Relaxed structures: TiV

In TiV, one Ti atom in 16 was replaced by Zr, Nb or Hf. All runs used one cell of 32 atoms, in which the atoms and the lattice relaxed.

TiV (P4/nmm), relaxed in PBEsol:
{"group": "P4/nmm", "origin": 2, "cell": {"a": 3.029, "c": 6.438}, "sites": [["Ti", "2c", 0.25, 0.25, 0.8551], ["V", "2c", 0.25, 0.25, 0.4021]]}

TiV (P4/nmm), relaxed in r2SCAN+SOC:
{"group": "P4/nmm", "origin": 2, "cell": {"a": 3.065, "c": 6.496}, "sites": [["Ti", "2c", 0.25, 0.25, 0.1455], ["V", "2c", 0.25, 0.25, 0.5952]]}

TiV (P4/nmm), relaxed in HSE06:
{"group": "P4/nmm", "origin": 2, "cell": {"a": 3.075, "c": 6.456}, "sites": [["Ti", "2c", 0.25, 0.25, 0.1431], ["V", "2c", 0.25, 0.25, 0.5856]]}

TiV (P4/nmm), relaxed in HSE03:
{"group": "P4/nmm", "origin": 2, "cell": {"a": 3.068, "c": 6.475}, "sites": [["Ti", "2c", 0.25, 0.25, 0.8557], ["V", "2c", 0.25, 0.25, 0.4121]]}

Zr substituting for Ti in TiV (P4/nmm), 1 in 16, relaxed in r2SCAN:
{"group": "I4mm", "cell": {"a": 8.694, "c": 13.054}, "sites": [["Ti", "2a", 0, 0, 0.4472], ["Ti", "4b", 0, 0.5, 0.4484], ["Ti", "8c", 0.2481, 0.2481, 0.4479], ["Ti", "8d", 0, 0.2507, 0.3033], ["Ti", "8d", 0, 0.2558, 0.7989], ["V", "2a", 0, 0, 0.1797], ["V", "2a", 0, 0, 0.6736], ["V", "4b", 0, 0.5, 0.1704], ["V", "8c", 0.2489, 0.2489, 0.1726], ["V", "8d", 0, 0.2478, 0.5762], ["V", "8d", 0, 0.2519, 0.0808], ["Zr", "2a", 0, 0, 0.943]]}

Zr substituting for Ti in TiV (P4/nmm), 1 in 16, relaxed in PBEsol:
{"group": "I4mm", "cell": {"a": 8.59, "c": 12.949}, "sites": [["Ti", "2a", 0, 0, 0.4468], ["Ti", "4b", 0, 0.5, 0.4481], ["Ti", "8c", 0.2482, 0.2482, 0.4477], ["Ti", "8d", 0, 0.251, 0.3036], ["Ti", "8d", 0, 0.2553, 0.7993], ["V", "2a", 0, 0, 0.1807], ["V", "2a", 0, 0, 0.6742], ["V", "4b", 0, 0.5, 0.1722], ["V", "8c", 0.2491, 0.2491, 0.1738], ["V", "8d", 0, 0.2483, 0.5749], ["V", "8d", 0, 0.2521, 0.0794], ["Zr", "2a", 0, 0, 0.9428]]}

Zr substituting for Ti in TiV (P4/nmm), 1 in 16, relaxed in r2SCAN+SOC:
{"group": "I4mm", "cell": {"a": 8.695, "c": 13.054}, "sites": [["Ti", "2a", 0, 0, 0.4473], ["Ti", "4b", 0, 0.5, 0.4484], ["Ti", "8c", 0.248, 0.248, 0.4479], ["Ti", "8d", 0, 0.2505, 0.3033], ["Ti", "8d", 0, 0.2559, 0.7989], ["V", "2a", 0, 0, 0.1794], ["V", "2a", 0, 0, 0.6739], ["V", "4b", 0, 0.5, 0.1704], ["V", "8c", 0.2489, 0.2489, 0.1726], ["V", "8d", 0, 0.2479, 0.5764], ["V", "8d", 0, 0.2518, 0.0807], ["Zr", "2a", 0, 0, 0.9429]]}

Zr substituting for Ti in TiV (P4/nmm), 1 in 16, relaxed in HSE06:
{"group": "I4mm", "cell": {"a": 8.72, "c": 12.985}, "sites": [["Ti", "2a", 0, 0, 0.4469], ["Ti", "4b", 0, 0.5, 0.4472], ["Ti", "8c", 0.2473, 0.2473, 0.4465], ["Ti", "8d", 0, 0.2486, 0.3045], ["Ti", "8d", 0, 0.2596, 0.7997], ["V", "2a", 0, 0, 0.1743], ["V", "2a", 0, 0, 0.6741], ["V", "4b", 0, 0.5, 0.1651], ["V", "8c", 0.2495, 0.2495, 0.1674], ["V", "8d", 0, 0.2473, 0.5822], ["V", "8d", 0, 0.2491, 0.0844], ["Zr", "2a", 0, 0, 0.9417]]}

Zr substituting for Ti in TiV (P4/nmm), 1 in 16, relaxed in HSE03:
{"group": "I4mm", "cell": {"a": 8.706, "c": 13.007}, "sites": [["Ti", "2a", 0, 0, 0.4469], ["Ti", "4b", 0, 0.5, 0.4476], ["Ti", "8c", 0.247, 0.247, 0.4472], ["Ti", "8d", 0, 0.2487, 0.304], ["Ti", "8d", 0, 0.2586, 0.7993], ["V", "2a", 0, 0, 0.1753], ["V", "2a", 0, 0, 0.6746], ["V", "4b", 0, 0.5, 0.1665], ["V", "8c", 0.2496, 0.2496, 0.1684], ["V", "8d", 0, 0.2476, 0.581], ["V", "8d", 0, 0.2498, 0.0834], ["Zr", "2a", 0, 0, 0.9423]]}

Nb substituting for Ti in TiV (P4/nmm), 1 in 16, relaxed in r2SCAN (doubtful: the result may have an error that comes from the set-up or the analysis):
{"group": "I4mm", "cell": {"a": 8.678, "c": 12.973}, "sites": [["Nb", "2a", 0, 0, 0.9422], ["Ti", "2a", 0, 0, 0.4482], ["Ti", "4b", 0, 0.5, 0.4494], ["Ti", "8c", 0.248, 0.248, 0.4477], ["Ti", "8d", 0, 0.2506, 0.3026], ["Ti", "8d", 0, 0.2538, 0.8025], ["V", "2a", 0, 0, 0.1769], ["V", "2a", 0, 0, 0.6773], ["V", "4b", 0, 0.5, 0.1697], ["V", "8c", 0.2492, 0.2492, 0.1724], ["V", "8d", 0, 0.2466, 0.0754], ["V", "8d", 0, 0.2492, 0.5787]]}

Nb substituting for Ti in TiV (P4/nmm), 1 in 16, relaxed in PBEsol (doubtful: the result may have an error that comes from the set-up or the analysis):
{"group": "I4mm", "cell": {"a": 8.578, "c": 12.863}, "sites": [["Nb", "2a", 0, 0, 0.9415], ["Ti", "2a", 0, 0, 0.4485], ["Ti", "4b", 0, 0.5, 0.449], ["Ti", "8c", 0.2476, 0.2476, 0.4476], ["Ti", "8d", 0, 0.25, 0.3026], ["Ti", "8d", 0, 0.2536, 0.8031], ["V", "2a", 0, 0, 0.1768], ["V", "2a", 0, 0, 0.6785], ["V", "4b", 0, 0.5, 0.1718], ["V", "8c", 0.2492, 0.2492, 0.1737], ["V", "8d", 0, 0.2476, 0.0737], ["V", "8d", 0, 0.2494, 0.5776]]}

Nb substituting for Ti in TiV (P4/nmm), 1 in 16, relaxed in r2SCAN+SOC (doubtful: the result may have an error that comes from the set-up or the analysis):
{"group": "I4mm", "cell": {"a": 8.679, "c": 12.972}, "sites": [["Nb", "2a", 0, 0, 0.9421], ["Ti", "2a", 0, 0, 0.4483], ["Ti", "4b", 0, 0.5, 0.4493], ["Ti", "8c", 0.2481, 0.2481, 0.4477], ["Ti", "8d", 0, 0.2506, 0.3027], ["Ti", "8d", 0, 0.2538, 0.8025], ["V", "2a", 0, 0, 0.1771], ["V", "2a", 0, 0, 0.6774], ["V", "4b", 0, 0.5, 0.1696], ["V", "8c", 0.2492, 0.2492, 0.1724], ["V", "8d", 0, 0.2466, 0.0755], ["V", "8d", 0, 0.2492, 0.5787]]}

Nb substituting for Ti in TiV (P4/nmm), 1 in 16, relaxed in HSE06 (doubtful: the result may have an error that comes from the set-up or the analysis):
{"group": "I4mm", "cell": {"a": 8.698, "c": 12.909}, "sites": [["Nb", "2a", 0, 0, 0.9403], ["Ti", "2a", 0, 0, 0.4457], ["Ti", "4b", 0, 0.5, 0.4489], ["Ti", "8c", 0.2495, 0.2495, 0.4472], ["Ti", "8d", 0, 0.2517, 0.3045], ["Ti", "8d", 0, 0.2553, 0.8021], ["V", "2a", 0, 0, 0.1793], ["V", "2a", 0, 0, 0.676], ["V", "4b", 0, 0.5, 0.164], ["V", "8c", 0.2489, 0.2489, 0.1665], ["V", "8d", 0, 0.2435, 0.0808], ["V", "8d", 0, 0.2474, 0.5822]]}

Nb substituting for Ti in TiV (P4/nmm), 1 in 16, relaxed in HSE03 (doubtful: the result may have an error that comes from the set-up or the analysis):
{"group": "I4mm", "cell": {"a": 8.689, "c": 12.925}, "sites": [["Nb", "2a", 0, 0, 0.9414], ["Ti", "2a", 0, 0, 0.4463], ["Ti", "4b", 0, 0.5, 0.4489], ["Ti", "8c", 0.2489, 0.2489, 0.4475], ["Ti", "8d", 0, 0.2514, 0.3039], ["Ti", "8d", 0, 0.2546, 0.8021], ["V", "2a", 0, 0, 0.1783], ["V", "2a", 0, 0, 0.6762], ["V", "4b", 0, 0.5, 0.1652], ["V", "8c", 0.2491, 0.2491, 0.1676], ["V", "8d", 0, 0.2443, 0.0798], ["V", "8d", 0, 0.2477, 0.5815]]}

Hf substituting for Ti in TiV (P4/nmm), 1 in 16, relaxed in r2SCAN:
{"group": "I4mm", "cell": {"a": 8.69, "c": 13.052}, "sites": [["Hf", "2a", 0, 0, 0.9453], ["Ti", "2a", 0, 0, 0.4471], ["Ti", "4b", 0, 0.5, 0.4479], ["Ti", "8c", 0.2497, 0.2497, 0.4477], ["Ti", "8d", 0, 0.2509, 0.3033], ["Ti", "8d", 0, 0.2538, 0.7994], ["V", "2a", 0, 0, 0.1782], ["V", "2a", 0, 0, 0.6717], ["V", "4b", 0, 0.5, 0.1714], ["V", "8c", 0.2491, 0.2491, 0.1725], ["V", "8d", 0, 0.2481, 0.5758], ["V", "8d", 0, 0.2527, 0.0811]]}

Hf substituting for Ti in TiV (P4/nmm), 1 in 16, relaxed in PBEsol:
{"group": "I4mm", "cell": {"a": 8.588, "c": 12.943}, "sites": [["Hf", "2a", 0, 0, 0.9446], ["Ti", "2a", 0, 0, 0.4467], ["Ti", "4b", 0, 0.5, 0.4478], ["Ti", "8c", 0.2496, 0.2496, 0.4475], ["Ti", "8d", 0, 0.2508, 0.3036], ["Ti", "8d", 0, 0.254, 0.7996], ["V", "2a", 0, 0, 0.1792], ["V", "2a", 0, 0, 0.6731], ["V", "4b", 0, 0.5, 0.1728], ["V", "8c", 0.2494, 0.2494, 0.1738], ["V", "8d", 0, 0.2484, 0.5747], ["V", "8d", 0, 0.2525, 0.0796]]}

Hf substituting for Ti in TiV (P4/nmm), 1 in 16, relaxed in r2SCAN+SOC:
{"group": "I4mm", "cell": {"a": 8.69, "c": 13.049}, "sites": [["Hf", "2a", 0, 0, 0.945], ["Ti", "2a", 0, 0, 0.4473], ["Ti", "4b", 0, 0.5, 0.448], ["Ti", "8c", 0.2495, 0.2495, 0.4477], ["Ti", "8d", 0, 0.2504, 0.3032], ["Ti", "8d", 0, 0.2541, 0.7995], ["V", "2a", 0, 0, 0.1774], ["V", "2a", 0, 0, 0.6723], ["V", "4b", 0, 0.5, 0.1714], ["V", "8c", 0.2492, 0.2492, 0.1725], ["V", "8d", 0, 0.2482, 0.5762], ["V", "8d", 0, 0.2526, 0.0807]]}

Hf substituting for Ti in TiV (P4/nmm), 1 in 16, relaxed in HSE06:
{"group": "I4mm", "cell": {"a": 8.724, "c": 12.973}, "sites": [["Hf", "2a", 0, 0, 0.9442], ["Ti", "2a", 0, 0, 0.4464], ["Ti", "4b", 0, 0.5, 0.4465], ["Ti", "8c", 0.2488, 0.2488, 0.4459], ["Ti", "8d", 0, 0.2492, 0.3047], ["Ti", "8d", 0, 0.2568, 0.8005], ["V", "2a", 0, 0, 0.1725], ["V", "2a", 0, 0, 0.6702], ["V", "4b", 0, 0.5, 0.1664], ["V", "8c", 0.25, 0.25, 0.1673], ["V", "8d", 0, 0.2485, 0.5818], ["V", "8d", 0, 0.2508, 0.0851]]}

Hf substituting for Ti in TiV (P4/nmm), 1 in 16, relaxed in HSE03:
{"group": "I4mm", "cell": {"a": 8.702, "c": 13.017}, "sites": [["Hf", "2a", 0, 0, 0.9445], ["Ti", "2a", 0, 0, 0.4471], ["Ti", "4b", 0, 0.5, 0.4471], ["Ti", "8c", 0.2482, 0.2482, 0.4469], ["Ti", "8d", 0, 0.249, 0.3038], ["Ti", "8d", 0, 0.2565, 0.7999], ["V", "2a", 0, 0, 0.1729], ["V", "2a", 0, 0, 0.6714], ["V", "4b", 0, 0.5, 0.168], ["V", "8c", 0.2499, 0.2499, 0.1683], ["V", "8d", 0, 0.2484, 0.5808], ["V", "8d", 0, 0.2513, 0.0838]]}
